Relaxed structures: Y3Sc5N8

One point defect at a time was put into Y3Sc5N8: Sc vacancy (site 1 of 3); Sc interstitial; Cu interstitial. The perfect cell has 32 atoms. Its lattice was held, and the atoms relaxed.

Y3Sc5N8 (C2/m), relaxed in r2SCAN:
{"group": "C2/m", "cell": {"a": 21.563, "b": 3.289, "c": 5.71, "beta": 95.06}, "sites": [["N", "4i", 0.0621, 0.5, 0.6738], ["N", "4i", 0.0647, 0, 0.2024], ["N", "4i", 0.1894, 0, 0.5544], ["N", "4i", 0.1909, 0.5, 0.075], ["Sc", "2c", 0, 0, 0.5], ["Sc", "4i", 0.1258, 0.5, 0.3776], ["Sc", "4i", 0.2481, 0, 0.2562], ["Y", "2b", 0, 0.5, 0], ["Y", "4i", 0.1279, 0, 0.8741]]}

Y3Sc5N8 (C2/m), relaxed in PBEsol:
{"group": "C2/m", "cell": {"a": 21.406, "b": 3.266, "c": 5.669, "beta": 95.06}, "sites": [["N", "4i", 0.0621, 0.5, 0.6734], ["N", "4i", 0.0648, 0, 0.2027], ["N", "4i", 0.1895, 0, 0.5545], ["N", "4i", 0.191, 0.5, 0.0747], ["Sc", "2c", 0, 0, 0.5], ["Sc", "4i", 0.1261, 0.5, 0.3774], ["Sc", "4i", 0.2486, 0, 0.2557], ["Y", "2b", 0, 0.5, 0], ["Y", "4i", 0.1277, 0, 0.8742]]}

Y3Sc5N8 (C2/m), relaxed in r2SCAN+D3(BJ)-ATM:
{"group": "C2/m", "cell": {"a": 21.513, "b": 3.281, "c": 5.697, "beta": 95.06}, "sites": [["N", "4i", 0.0621, 0.5, 0.6737], ["N", "4i", 0.0647, 0, 0.2025], ["N", "4i", 0.1894, 0, 0.5544], ["N", "4i", 0.191, 0.5, 0.0749], ["Sc", "2c", 0, 0, 0.5], ["Sc", "4i", 0.1259, 0.5, 0.3776], ["Sc", "4i", 0.2482, 0, 0.2561], ["Y", "2b", 0, 0.5, 0], ["Y", "4i", 0.1278, 0, 0.8741]]}

A neutral Sc vacancy (site 1 of 3) in Y3Sc5N8 (C2/m), 32-atom cell, spin-polarized, relaxed in r2SCAN:
31
Lattice="0 6.5777 0 -0.5026 -3.2889 5.688 10.7817 -1.6444 -0.0022" pbc="T T T"
N 4.086 1.645 0.439
N 4.009 4.932 0.582
Y 7.876 4.934 0.644
Y 8.035 1.644 0.723
N 1.271 0.007 1.135
N 1.267 3.281 1.138
Sc 5.202 0.011 1.529
Sc 5.201 3.279 1.526
N 9.283 3.303 1.845
N 9.281 -0.014 1.851
Sc 2.482 -1.643 2.152
Sc 2.551 1.643 2.158
N 6.456 -1.642 2.528
N 6.579 1.646 2.466
Sc 10.512 -1.643 2.831
Sc -0.231 3.287 2.846
N 3.713 -0.094 3.077
N 3.716 3.379 3.074
Sc 7.723 0.013 3.529
Sc 7.725 3.276 3.529
N 0.986 -1.653 3.843
N 1.019 1.649 3.832
Sc 5.058 -1.64 4.245
N 9.003 -1.642 4.519
N 8.965 1.643 4.526
Y 2.392 0.027 4.967
Y 2.404 3.259 4.968
N 6.27 -3.161 5.292
N 6.271 -0.127 5.292
Y -0.479 -1.654 5.676
Y -0.492 1.655 5.668

A neutral Sc vacancy (site 1 of 3) in Y3Sc5N8 (C2/m), 32-atom cell, spin-polarized, relaxed in PBEsol (doubtful):
31
Lattice="0 6.5321 0 -0.4991 -3.2661 5.6466 10.703 -1.633 -0.0025" pbc="T T T"
N 4.063 1.635 0.433
N 3.971 4.899 0.577
Y 7.805 4.898 0.63
Y 7.972 1.632 0.717
N 1.258 0.008 1.125
N 1.252 3.257 1.126
Sc 5.176 0.015 1.517
Sc 5.176 3.254 1.514
N 9.229 -0.022 1.842
N 9.228 3.286 1.837
Sc 2.485 -1.633 2.134
Sc 2.548 1.634 2.146
N 6.532 1.632 2.442
N 6.403 -1.633 2.511
Sc 10.433 -1.634 2.81
Sc -0.232 3.264 2.823
N 3.675 -0.083 3.045
N 3.676 3.351 3.045
Sc 7.638 0.02 3.512
Sc 7.644 3.246 3.509
N 0.974 -1.64 3.816
N 1.012 1.64 3.804
Sc 5.028 -1.632 4.238
N 8.947 -1.633 4.478
N 8.894 1.631 4.49
Y 2.38 0.031 4.931
Y 2.392 3.234 4.932
N 6.228 -3.137 5.252
N 6.23 -0.13 5.252
Y -0.477 -1.642 5.637
Y -0.49 1.643 5.627

A neutral Sc vacancy (site 1 of 3) in Y3Sc5N8 (C2/m), 32-atom cell, spin-polarized, relaxed in r2SCAN+D3(BJ)-ATM:
31
Lattice="0 6.5625 0 -0.5014 -3.2813 5.6752 10.7565 -1.6406 -0.002" pbc="T T T"
N 4.077 1.641 0.437
N 4.003 4.921 0.579
Y 7.858 4.922 0.644
Y 8.015 1.64 0.722
N 1.269 0.006 1.133
N 1.265 3.273 1.136
Sc 5.194 0.011 1.523
Sc 5.192 3.271 1.521
N 9.26 -0.014 1.847
N 9.261 3.295 1.842
Sc 2.478 -1.639 2.147
Sc 2.548 1.639 2.153
N 6.442 -1.639 2.524
N 6.562 1.642 2.462
Sc 10.489 -1.639 2.825
Sc -0.231 3.279 2.84
N 3.706 -0.093 3.071
N 3.709 3.37 3.068
Sc 7.701 0.014 3.522
Sc 7.704 3.268 3.522
N 0.984 -1.648 3.834
N 1.016 1.645 3.823
Sc 5.043 -1.637 4.235
N 8.981 -1.638 4.509
N 8.944 1.639 4.516
Y 2.387 0.028 4.955
Y 2.398 3.251 4.957
N 6.25 -3.156 5.282
N 6.252 -0.125 5.282
Y -0.478 -1.65 5.663
Y -0.491 1.651 5.655

A neutral Sc interstitial in Y3Sc5N8 (C2/m), 32-atom cell, relaxed in r2SCAN (doubtful: the result may have an error that comes from the set-up or the analysis):
33
Lattice="0 6.5777 0 -0.5026 -3.2889 5.688 10.7817 -1.6444 -0.0022" pbc="T T T"
Y 0.08 4.937 0
Y 0.116 1.639 0.061
N 4.071 1.619 0.426
N 4.07 4.962 0.424
Y 8.031 -1.641 0.714
Y 8.034 1.638 0.712
Sc 5.13 3.292 1.131
N 1.361 0.001 1.157
N 1.349 3.289 1.168
Sc 5.262 -0.002 1.464
N 9.402 3.291 1.829
N 9.333 -0.006 1.853
Sc 2.564 -1.634 2.14
Sc 2.594 1.636 2.141
N 6.55 -1.578 2.536
N 6.56 1.584 2.54
Sc -0.112 0.039 2.823
Sc -0.088 3.256 2.83
N 3.799 0.004 3.133
N 3.892 3.289 3.146
Sc 5.924 3.291 3.402
Sc 8.333 -3.297 3.546
Sc 7.831 -0.002 3.529
N 1.048 -1.654 3.818
N 1.049 1.652 3.809
Sc 4.865 -1.376 4.398
Sc 4.871 1.376 4.401
N 9.098 -1.645 4.544
N 9.095 1.64 4.549
Y 2.348 -3.288 4.959
Y 2.25 0 4.959
N 6.245 -0.002 5.306
N 6.203 -3.289 5.381

A neutral Sc interstitial in Y3Sc5N8 (C2/m), 32-atom cell, relaxed in PBEsol (doubtful: the result may have an error that comes from the set-up or the analysis):
33
Lattice="0 6.5321 0 -0.4991 -3.2661 5.6466 10.703 -1.633 -0.0025" pbc="T T T"
Y 0.082 4.905 0
Y 0.113 1.627 0.059
N 4.046 1.619 0.416
N 4.045 4.915 0.414
Y 7.978 -1.631 0.706
Y 7.98 1.63 0.706
Sc 5.094 3.266 1.142
N 1.36 0.001 1.151
N 1.342 3.265 1.165
Sc 5.23 -0.004 1.454
N 9.259 -0.005 1.839
N 9.336 3.27 1.812
Sc 2.541 -1.626 2.125
Sc 2.567 1.628 2.127
N 6.502 -1.561 2.516
N 6.508 1.565 2.516
Sc -0.114 0.038 2.801
Sc -0.093 3.235 2.809
N 3.776 0.002 3.124
N 3.872 3.265 3.125
Sc 5.901 3.267 3.381
Sc 8.273 -3.269 3.522
Sc 7.779 -0.001 3.503
N 1.039 -1.644 3.787
N 1.043 1.642 3.778
Sc 4.828 -1.384 4.357
Sc 4.832 1.382 4.357
N 9.033 -1.627 4.511
N 9.027 1.625 4.516
Y 2.325 -3.266 4.923
Y 2.219 -0.001 4.923
N 6.171 -0.002 5.266
N 6.156 -3.264 5.351

A neutral Sc interstitial in Y3Sc5N8 (C2/m), 32-atom cell, relaxed in r2SCAN+D3(BJ)-ATM (doubtful: the result may have an error that comes from the set-up or the analysis):
33
Lattice="0 6.5625 0 -0.5014 -3.2813 5.6752 10.7565 -1.6406 -0.002" pbc="T T T"
Y 0.081 4.926 0
Y 0.115 1.635 0.06
N 4.062 1.615 0.426
N 4.061 4.95 0.424
Y 8.014 -1.637 0.712
Y 8.017 1.634 0.71
Sc 5.121 3.284 1.13
N 1.359 0.001 1.155
N 1.346 3.281 1.166
Sc 5.25 -0.002 1.46
N 9.312 -0.005 1.85
N 9.38 3.284 1.825
Sc 2.559 -1.631 2.136
Sc 2.588 1.633 2.137
N 6.535 -1.575 2.53
N 6.544 1.579 2.533
Sc -0.113 0.039 2.817
Sc -0.091 3.249 2.824
N 3.791 0.003 3.126
N 3.88 3.282 3.138
Sc 5.909 3.283 3.395
Sc 8.307 -3.288 3.538
Sc 7.812 -0.001 3.523
N 1.045 -1.65 3.809
N 1.047 1.649 3.8
Sc 4.854 -1.374 4.387
Sc 4.86 1.374 4.39
N 9.076 -1.64 4.533
N 9.073 1.636 4.538
Y 2.342 -3.28 4.948
Y 2.245 0 4.948
N 6.233 -0.002 5.293
N 6.188 -3.282 5.37

A neutral Cu interstitial in Y3Sc5N8 (C2/m), 32-atom cell, relaxed in r2SCAN:
33
Lattice="0 6.5777 0 -0.5026 -3.2889 5.688 10.7817 -1.6444 -0.0022" pbc="T T T"
Y 0.053 4.938 0.01
Y 0.099 1.637 0.065
N 4.086 1.662 0.388
N 4.087 4.919 0.387
Y 8.004 -1.64 0.732
Y 8.007 1.638 0.731
N 1.371 -0.001 1.164
N 1.349 3.287 1.171
Sc 5.145 3.292 1.23
Sc 5.3 -0.001 1.463
N 9.383 3.293 1.85
N 9.337 -0.004 1.865
Sc 2.565 -1.643 2.144
Sc 2.592 1.644 2.146
N 6.51 -1.533 2.534
N 6.52 1.536 2.538
Sc -0.144 0.03 2.833
Sc -0.121 3.262 2.841
N 3.872 3.285 3.139
N 3.818 0.004 3.179
Cu 6.037 3.292 3.327
Sc 7.801 0 3.523
Sc 8.246 -3.295 3.59
N 1.056 -1.653 3.826
N 1.051 1.653 3.817
Sc 4.968 -1.494 4.317
Sc 4.974 1.497 4.319
N 9.091 -1.642 4.563
N 9.088 1.638 4.568
Y 2.255 0.002 4.948
Y 2.358 -3.289 4.964
N 6.205 -3.289 5.346
N 6.19 -0.002 5.313

A neutral Cu interstitial in Y3Sc5N8 (C2/m), 32-atom cell, relaxed in PBEsol:
33
Lattice="0 6.5321 0 -0.4991 -3.2661 5.6466 10.703 -1.633 -0.0025" pbc="T T T"
Y 0.058 4.904 0.01
Y 0.099 1.626 0.062
N 4.053 1.649 0.387
N 4.054 4.886 0.385
Y 7.95 -1.629 0.725
Y 7.953 1.628 0.724
N 1.363 -0.001 1.156
N 1.34 3.265 1.164
Sc 5.115 3.269 1.22
Sc 5.264 -0.001 1.45
N 9.319 3.27 1.833
N 9.269 -0.003 1.852
Sc 2.551 -1.631 2.127
Sc 2.575 1.632 2.129
N 6.461 -1.526 2.514
N 6.47 1.528 2.517
Sc -0.142 0.03 2.812
Sc -0.121 3.24 2.819
N 3.848 3.263 3.118
N 3.787 0.003 3.154
Cu 5.991 3.268 3.312
Sc 7.742 0 3.5
Sc 8.189 -3.271 3.562
N 1.047 -1.642 3.796
N 1.044 1.642 3.787
Sc 4.922 -1.482 4.288
Sc 4.927 1.484 4.29
N 9.027 -1.627 4.529
N 9.023 1.623 4.534
Y 2.336 -3.266 4.927
Y 2.237 0.001 4.914
N 6.155 -3.266 5.311
N 6.147 -0.002 5.272

A neutral Cu interstitial in Y3Sc5N8 (C2/m), 32-atom cell, relaxed in r2SCAN+D3(BJ)-ATM:
33
Lattice="0 6.5625 0 -0.5014 -3.2813 5.6752 10.7565 -1.6406 -0.002" pbc="T T T"
Y 0.054 4.927 0.01
Y 0.098 1.633 0.063
N 4.077 1.657 0.388
N 4.078 4.908 0.387
Y 7.986 -1.636 0.729
Y 7.99 1.634 0.729
N 1.368 -0.001 1.161
N 1.346 3.28 1.169
Sc 5.137 3.285 1.228
Sc 5.288 -0.001 1.459
N 9.361 3.285 1.845
N 9.315 -0.003 1.861
Sc 2.561 -1.639 2.139
Sc 2.587 1.641 2.141
N 6.496 -1.532 2.528
N 6.505 1.534 2.531
Sc -0.144 0.029 2.827
Sc -0.122 3.255 2.835
N 3.863 3.278 3.132
N 3.809 0.003 3.171
Cu 6.019 3.284 3.322
Sc 7.782 0 3.516
Sc 8.223 -3.287 3.581
N 1.053 -1.649 3.817
N 1.049 1.649 3.808
Sc 4.956 -1.49 4.308
Sc 4.961 1.493 4.31
N 9.069 -1.637 4.552
N 9.066 1.633 4.557
Y 2.25 0.001 4.938
Y 2.352 -3.282 4.953
N 6.19 -3.281 5.335
N 6.178 -0.002 5.3
